Computed properties of CoCdSb2S2 (Pm)

The starting structure is that of CoSbS (Pmn2_1), with 1/2 of the Co replaced by Cd in one ordered arrangement.

The geometry is from LDA (VASP, 450 eV cutoff) under symmetry constraints. Single-point runs followed with r2SCAN (VASP). Values from the machine-learned potential PET-OMat-S follow a separate relaxation.

Computing times, on virtual CPUs of a shared server
Method | k-points | One run
LDA (VASP) | 7×10×6 | 3.9 min on 1 CPU
r2SCAN (VASP) | 7×10×6 | 2.5 min on 4 CPUs
PET-OMat-S | n/a | under 1 s on 1 CPU
One run is the wall time to compute the 6-atom cell from scratch, at fixed geometry with those k-points, plus any analysis of its bands, orbitals and charges, which differs between methods.

The density of states is a broadened average over interpolated bands, and can be 20% or more from the value at the Fermi level itself. The properties listed below are for a state with no moment on Co. The formation energy's elemental references include the S8 molecule.

The crystal is monoclinic (Pm). Its primitive cell in JSON:
{"lattice_angstrom": [[5.1593, 0.0, 0.0007], [0.0, 3.7204, 0.0], [-0.144, 0.0, 6.204]], "species": ["S", "S", "Co", "Cd", "Sb", "Sb"], "fractional": [[0.539, 0.5, 0.0983], [0.4087, 0.0, 0.6558], [0.2913, 0.0, 0.0047], [0.6938, 0.5, 0.5032], [0.0798, 0.0, 0.3494], [0.9874, 0.5, 0.9041]]}

Property | Method and value
Formation energy (eV/atom) | LDA gives −0.314, PET-OMat-S gives −0.183
Volume per atom (Å³) | LDA gives 19.85, PET-OMat-S gives 21.21
Bulk modulus (GPa) | PET-OMat-S gives 73
Density of states at E_F (states/eV per atom) | LDA gives 0.26, r2SCAN gives 0.17
Shear modulus (GPa) | PET-OMat-S gives 31
Debye temperature from elasticity (K) | PET-OMat-S gives 267
Highest phonon at Γ (cm⁻¹) | PET-OMat-S gives 280

It has no band gap in LDA.

At 0 K, local-orbital LDA in the program CP2K finds no imaginary vibration at the zone centre.